Crystal record: RhGe2 (Fm-3m)

This crystal was modelled from IrSn2 (Fm-3m) by replacing Ir by Rh, then replacing Sn by Ge.

We optimised the atoms and lattice with plane-wave r2SCAN in our DFT code, keeping the symmetry. We then ran RPA@r2SCAN (VASP) on the result. For comparison we relaxed it with the hybrid HSE06 (our DFT code) and PBEsol (our DFT code).

Computing times, on virtual CPUs of a shared AMD EPYC server
Method | k-points | One run
r2SCAN (our DFT code) | 10×10×10 | 16 s on 1 CPU
r2SCAN (VASP) | 10×10×10 | not given
PBEsol (our DFT code) | 10×10×10 | 15 s on 1 CPU
OFR2 (VASP) | 10×10×10 | not given
SCAN (GPAW) | 10×10×10 | not given
HSE06 (our DFT code) | 8×8×8 | 35 s on 2 CPUs
RPA@r2SCAN (VASP) | n/a | not given
PBEsol+DMFT (w2dynamics) | 18×18×18 | not given
One run is the wall time to compute the 3-atom cell from scratch, at fixed geometry with those k-points, plus any analysis of its bands, orbitals and charges, which differs between methods. The RPA's time for a cell covers about twenty starts of its program, on the primitive cell and several k-meshes, which count as one run. DMFT's k-points and times are for primitive cells, which can have fewer atoms, and one run covers its bands and all the iterations of its loop.

The RPA's numerical error is about 5 meV per atom in a crystal with a clear gap and 15 in one without, or at times three times that, so it doesn't resolve smaller differences. The Fermi velocity is from interpolated bands, which at times puts it 10 to 20% too low. HSE06 tends to make a metal's bands too wide and its moments too large, so a GGA is often nearer to measurement. The density of states is a broadened average over interpolated bands, and can be 20% or more from the value at the Fermi level itself.

data_RhGe2
_symmetry_space_group_name_H-M 'Fm-3m'
_symmetry_Int_Tables_number 225
_cell_length_a 5.886
_cell_length_b 5.886
_cell_length_c 5.886
_cell_angle_alpha 90
_cell_angle_beta 90
_cell_angle_gamma 90
loop_
_atom_site_label
_atom_site_fract_x
_atom_site_fract_y
_atom_site_fract_z
Ge1 0.25 0.25 0.25
Rh1 0 0 0

Property | r2SCAN | HSE06 | PBEsol | RPA@r2SCAN
Formation energy (eV/atom) | −0.280 | −0.415 | −0.352 | −0.228
Volume per atom (Å³) | 17.00 | 16.81 | 16.85 | n/a
Bulk modulus (GPa) | n/a | 144 | 140 | n/a
Density of states at E_F (states/eV per atom) | 0.37 | 0.32 | 0.40 | n/a
Shear modulus (GPa) | n/a | n/a | 18 | n/a
Debye temperature from elasticity (K) | n/a | n/a | 198 | n/a
Highest phonon at Γ (cm⁻¹) | 183 | 189 | 187 | n/a
Mean Fermi velocity (10⁵ m/s) | 7.8 | 9.1 | 7.3 | n/a

It has no band gap in r2SCAN, and the states at the Fermi level are mainly Ge p and Rh d. It has none in HSE06 either. Dynamical mean-field theory (PBEsol+DMFT in w2dynamics; U = 4.5 eV and J = 0.67 eV on Rh d) describes the paramagnet at 600 K. Such results depend on U and J. The paramagnet is a Fermi liquid. It has a mass enhancement of 1.0 and no large unscreened d moment.

At 0 K, r2SCAN finds no imaginary vibration at the zone centre.